Computed properties of NbRu3Al2 (P-3m1)

The starting structure is that of RuAl (Pm-3m), with 1/3 of the Al replaced by Nb in one ordered arrangement.

Method
We optimised the atoms and lattice with plane-wave PBE in Quantum ESPRESSO, keeping the symmetry. For comparison we relaxed it with the machine-learned potential PET-MAD-S 1.6.

Computing times, on virtual CPUs of a shared server
Method | k-points | One run
PBE (Quantum ESPRESSO) | 10×10×7 | 79 s on 4 CPUs
PET-MAD-S 1.6 | n/a | under 1 s on 1 CPU
One run is the wall time to compute the 6-atom cell from scratch, at fixed geometry with those k-points, plus any analysis of its bands, orbitals and charges, which differs between methods.

The density of states is a broadened average over interpolated bands, and can be 20% or more from the value at the Fermi level itself.

Structure
{"space_group": "P-3m1 (No. 164)", "abc_angstrom": [4.344, 4.344, 5.279], "angles": [90, 90, 120], "sites": [["Al", "2d", 0.6667, 0.3333, 0.3327], ["Nb", "1a", 0, 0, 0], ["Ru", "2d", 0.3333, 0.6667, 0.1726], ["Ru", "1b", 0, 0, 0.5]]}

Stability
At 0 K, PBE finds no imaginary vibration at the zone centre.

Properties
Property | PBE | PET-MAD-S 1.6
Formation energy (eV/atom) | −0.638 | −0.751
Volume per atom (Å³) | 14.38 | 14.14
Bulk modulus (GPa) | n/a | 211
Density of states at E_F (states/eV per atom) | 0.46 | n/a
Shear modulus (GPa) | n/a | 121
Highest phonon at Γ (cm⁻¹) | 318 | 313

It has no band gap in PBE, and the states at the Fermi level are mainly Ru d.